Relaxed structures from a DFT study of Y on Ga's site in Ga2O3 (C2/m)

They can include metastable forms and reference structures, such as a clean host or a free molecule. Learned potentials proposed many of the starting structures, and made any amorphous part.

A periodic cell (Ga31O48Y, charge +1, net moment 1 μB), relaxed in DD-RSH-CAM:
80
Lattice="7.5168 1.5199 -5.6385 -6.1282 7.5993 -0.0024 4.7396 7.5993 5.6432" pbc="T T T"
O 3.419 6.055 -5.256
Ga 5.309 3.016 -4.623
Ga 5.31 5.988 -4.579
O 7.203 3.056 -4.273
O 1.049 7.568 -4.233
Ga 8.21 4.557 -3.976
Ga 2.071 6.069 -3.984
Ga 1.983 9.11 -3.999
O 5.014 1.489 -3.451
O 4.998 4.489 -3.427
O 4.934 7.355 -3.301
O 2.495 3.053 -2.212
O 2.426 6.1 -2.189
O 8.644 7.595 -2.198
O 2.482 9.083 -2.223
O 2.505 12.143 -2.2
Ga 5.463 4.557 -1.66
Ga -0.806 5.957 -1.688
Ga -0.804 9.229 -1.689
Ga 5.507 7.537 -1.593
Ga 5.455 10.706 -1.594
O 6.413 9.131 -1.527
O 0.269 4.542 -1.36
O 0.3 10.626 -1.368
O 6.468 6.034 -1.309
O 0.193 7.594 -1.276
O 6.439 12.2 -1.315
Ga 2.151 1.541 -1.056
Ga 8.329 9.123 -1.056
Ga 2.217 10.629 -1.054
Ga 2.196 4.561 -1.042
Ga 8.352 6.055 -1.039
Ga 2.347 7.596 -1.017
O 4.108 4.574 -0.383
O -2.095 5.959 -0.409
O 10.212 9.113 -0.37
O -2.094 9.237 -0.414
O 4.084 13.672 -0.376
O 4.153 7.6 -0.345
O 4.102 10.639 -0.35
O 2.113 6.077 0.344
O -4.243 7.595 0.309
O 2.115 9.126 0.33
O 2.027 3.076 0.362
O 8.17 7.61 0.357
O 8.163 10.613 0.353
O 2.063 12.143 0.378
Ga -2.196 10.729 1.036
Ga 3.93 12.143 1.04
Ga 3.913 15.179 1.003
Ga 3.98 6.105 1.053
Ga 3.972 9.138 1.063
Y -2.21 7.596 1.184
O -0.03 7.599 1.161
O 5.873 9.119 1.329
O -0.271 4.573 1.377
O 5.87 6.091 1.381
O -0.259 10.629 1.356
O 5.828 12.152 1.378
Ga 0.808 9.161 1.645
Ga 0.807 6.037 1.651
Ga 6.85 7.605 1.675
Ga 6.828 10.648 1.654
Ga 0.703 12.16 1.652
O 3.627 4.62 2.199
O 3.621 7.62 2.198
O 3.606 10.638 2.212
O 3.601 13.678 2.193
O -2.582 9.363 2.317
O 1.132 9.126 3.434
O 1.118 12.158 3.431
O 1.137 15.207 3.45
Ga 4.039 7.597 3.976
Ga 4.034 10.622 3.988
Ga -2.083 12.163 3.973
O 5.008 9.117 4.255
O -1.125 13.68 4.274
Ga 0.812 10.652 4.599
Ga 0.762 13.667 4.583
O 2.687 10.618 5.277
